Relaxed structures: TaSiC2

The outermost plane of Ta on both faces of a (11-20) film of TaSiC2 was replaced by Zr, Nb or Hf. The film has 24 atoms in its cell. They relaxed, at the in-plane lattice that an earlier step gave it.

A (11-20) film of TaSiC2, about 10 Å thick (on the ordered crystal's own axes), relaxed in PBEsol:
24
Lattice="5.818 0 0 -1.7469 5.2382 0 0 0 20.97" pbc="T T F"
C 4.816 2.554 6.403
Ta -0.763 4.546 6.566
C 2.82 0.064 6.722
Si 3.249 1.814 6.908
C 5.575 0.023 8.02
Ta 0.104 2.053 8.048
Si 2.041 4.56 8.128
C 2.16 2.677 8.152
Ta -0.751 4.63 9.592
C 3.027 0.04 9.731
Si 2.994 1.955 9.715
C 4.826 2.585 9.714
C 2.153 2.659 11.239
Si 2.121 4.574 11.255
C 3.953 5.204 11.256
Ta 0.123 2.011 11.378
C 3.034 0.058 12.818
Si 2.914 1.94 12.842
C 4.702 2.642 12.95
Ta -0.769 4.672 12.922
Si 2.376 4.433 14.062
C 1.946 2.683 14.248
Ta 0.111 1.927 14.404
C 3.943 5.174 14.567

A (11-20) film of TaSiC2, about 10 Å thick (on the ordered crystal's own axes), with Zr for the outermost Ta, relaxed in PBEsol:
24
Lattice="5.818 0 0 -1.7469 5.2382 0 0 0 21.1639" pbc="T T F"
Zr -0.87 4.647 6.381
C 4.831 2.519 6.504
C 2.823 0.026 6.812
Si 3.251 1.787 7.033
Ta 0.115 2.01 8.134
C 3.876 5.221 8.138
Si 2.083 4.571 8.218
C 2.162 2.682 8.252
Ta -0.76 4.66 9.741
C 3.031 0.049 9.812
Si 2.98 1.963 9.812
C 4.832 2.605 9.767
Ta 0.113 2.041 11.423
C 2.158 2.668 11.352
Si 2.107 4.582 11.352
C 3.959 5.224 11.397
C 3.035 0.063 12.911
Si 2.956 1.952 12.946
C 4.75 2.601 13.026
Ta -0.758 4.629 13.03
Si 2.377 4.406 14.131
C 1.949 2.645 14.352
C 3.957 5.138 14.659
Zr 0.003 2.027 14.783

A (11-20) film of TaSiC2, about 10 Å thick (on the ordered crystal's own axes), with Nb for the outermost Ta, relaxed in PBEsol:
24
Lattice="5.818 0 0 -1.7469 5.2382 0 0 0 21.1639" pbc="T T F"
C 4.817 2.564 6.517
Nb -0.769 4.558 6.62
C 2.815 0.059 6.828
Si 3.247 1.814 7.009
C 5.591 0.017 8.115
Ta 0.108 2.048 8.152
Si 2.052 4.56 8.225
C 2.159 2.679 8.252
Ta -0.755 4.628 9.695
C 3.024 0.038 9.824
Si 2.99 1.953 9.813
C 4.822 2.582 9.811
C 2.15 2.657 11.34
Si 2.116 4.572 11.351
C 3.949 5.201 11.353
Ta 0.118 2.009 11.469
C 3.033 0.06 12.912
Si 2.926 1.941 12.939
C 4.718 2.636 13.048
Ta -0.766 4.667 13.012
Si 2.373 4.433 14.155
C 1.942 2.678 14.336
Nb 0.104 1.939 14.544
C 3.943 5.183 14.647

A (11-20) film of TaSiC2, about 10 Å thick (on the ordered crystal's own axes), with Hf for the outermost Ta, relaxed in PBEsol:
24
Lattice="5.818 0 0 -1.7469 5.2382 0 0 0 21.1639" pbc="T T F"
Hf -0.869 4.635 6.417
C 4.825 2.523 6.504
C 2.812 0.025 6.818
Si 3.246 1.786 7.03
Ta 0.115 2.008 8.131
C 3.874 5.215 8.133
Si 2.081 4.571 8.219
C 2.162 2.683 8.253
Ta -0.754 4.666 9.743
C 3.038 0.052 9.815
Si 2.985 1.965 9.811
C 4.839 2.609 9.764
C 2.165 2.671 11.349
Ta 0.12 2.047 11.421
Si 2.111 4.584 11.353
C 3.966 5.228 11.4
C 3.035 0.064 12.911
Si 2.954 1.952 12.945
C 4.747 2.596 13.031
Ta -0.758 4.627 13.033
Si 2.372 4.405 14.134
C 1.939 2.644 14.346
Hf 0.004 2.016 14.746
C 3.952 5.142 14.66
